TmErCo2As2 (P63/mmc)

The starting structure is that of TmNiP (P63/mmc), with the Tm on one of its sites replaced by Er, Ni replaced by Co, and P replaced by As.

Method
VASP relaxed the atoms and the lattice in PBE, with PBE PAW potentials (Co, As, Er_3, Tm_3), a 520 eV cutoff, Gaussian smearing of 0.1 eV and 8×8×2 k-points along the computed cell's own vectors. The spins are collinear and spin–orbit coupling is left out, so no moment has an orbital part. An atom's moment is the part within a sphere round it, so the atoms' moments needn't add up to the cell's. In a test, a search of spin orders like the one below ended with antiparallel spins for three in four known antiferromagnets, and with parallel ones for seven in eight ferromagnets.

Computing times, on virtual CPUs of a shared server
Method | k-points | Work | Runs | Total CPU time
PBE (VASP) | 8×8×2 | 1 cell of 12 atoms, relaxed | 12 | 10 h
A total includes any relaxation, mostly from another method's geometry, and further runs for band edges, spin states, other properties or references, whose cells and meshes can differ.

The 4f electrons of Er are frozen in the core, as in Er³⁺, so no computed moment includes theirs. By Hund's rules the free ion has 9 μB, from spin and orbit together, and a crystal's field can lower that. The 4f electrons of Tm are frozen in the core, as in Tm³⁺, so no computed moment includes theirs. By Hund's rules the free ion has 7 μB, from spin and orbit together, and a crystal's field can lower that. The PBE formation energy is against the pure elements, each relaxed by the same method, and has no fitted corrections. In a test on known compounds, such values lay typically 0.05 eV per atom from measured enthalpies, and over 0.18 in one case of ten. It doesn't show whether the crystal is stable against other compounds.

Structure
The crystal is hexagonal, P63/mmc (No. 194), with a = 4.008 Å, c = 15.367 Å. These and the sites are of the conventional cell, and the computed one has 12 atoms.

Element | Site | Position | Spin moment in PBE, without the 4f electrons of Er and Tm (μB)
Co | 4f | 1/3, 2/3, 0.1316 | 0.48
As | 4f | 2/3, 1/3, 0.1218 | 0.02
Er | 2b | 0, 0, 1/4 | −0.04
Tm | 2a | 0, 0, 0 | −0.04

Results
Net spin moment of the 12-atom cell, without the 4f electrons of Er and Tm: PBE gives 1.86 μB
Formation energy: PBE gives −0.843 eV/atom
Volume: PBE gives 17.82 Å³ per atom

In PBE the state given has parallel spins, and no gap or one of under 0.1 eV. Its spins started with sizes of 2.5 μB on Co. The crystal was first relaxed from a start with parallel spins, and two other patterns of signs were then tried at that geometry. The first state is the one given. The nearest other had antiparallel spins that cancel, and lay 8 meV per atom of Co above it. So small a difference leaves the true order open. The relaxation kept the symmetry of the atoms and their starting spins. Any distortions of under 0.02 Å were then averaged out.